Computed properties of CaIn3 (Pm-3m)

CaIn3 was modelled from CaPb3 (Pm-3m) by replacing Pb by In.

Structure relaxed by r2SCAN in the program VASP. Relaxed separately: PBEsol (VASP), the machine-learned potential MACE-MPA-0 and LDA (GPAW).

Computing times, on virtual CPUs of a shared Intel Xeon server
Method | k-points | One run
r2SCAN (VASP) | 7×7×7 | not given
r2SCAN (GPAW) | 7×7×7 | 80 s on 2 CPUs
PBEsol (VASP) | 7×7×7 | not given
LDA (GPAW) | 7×7×7 | 21 s on 2 CPUs
MS2 (GPAW) | 7×7×7 | 75 s on 2 CPUs
MACE-MPA-0 | n/a | under 1 s on 1 CPU
One run is the wall time to compute the 4-atom cell from scratch, at fixed geometry with those k-points, plus any analysis of its bands, orbitals and charges, which differs between methods.

The Fermi velocity is from interpolated bands, which at times puts it 10 to 20% too low. The density of states is a broadened average over interpolated bands, and can be 20% or more from the value at the Fermi level itself.

The crystal is cubic (Pm-3m). Its primitive cell in POSCAR format:
CaIn3
1.0
4.69 0 0
0 4.69 0
0 0 4.69
Ca In
1 3
Direct
0 0 0
0 0.5 0.5
0.5 0.5 0
0.5 0 0.5

Property | r2SCAN | PBEsol | MACE-MPA-0 | LDA
Formation energy (eV/atom) | −0.402 | −0.360 | −0.337 | −0.404
Volume per atom (Å³) | 25.79 | 24.92 | 26.45 | 23.56
Bulk modulus (GPa) | 42 | 44 | 30 | 51
Density of states at E_F (states/eV per atom) | 0.45 | 0.47 | n/a | 0.44
Shear modulus (GPa) | 23 | 24 | 18 | 27
Debye temperature from elasticity (K) | 217 | 219 | 192 | 232
Highest phonon at Γ (cm⁻¹) | n/a | 185 | 159 | 194
Mean Fermi velocity (10⁵ m/s) | 8.7 | 8.2 | n/a | 8.5

It has no band gap in r2SCAN, and the states at the Fermi level are mainly In p and In s. With 9×9×9 k-points in place of 7×7×7, r2SCAN gives a mean Fermi velocity of 10.1 × 10⁵ m/s.

At 0 K, PBEsol finds no imaginary vibration at the zone centre.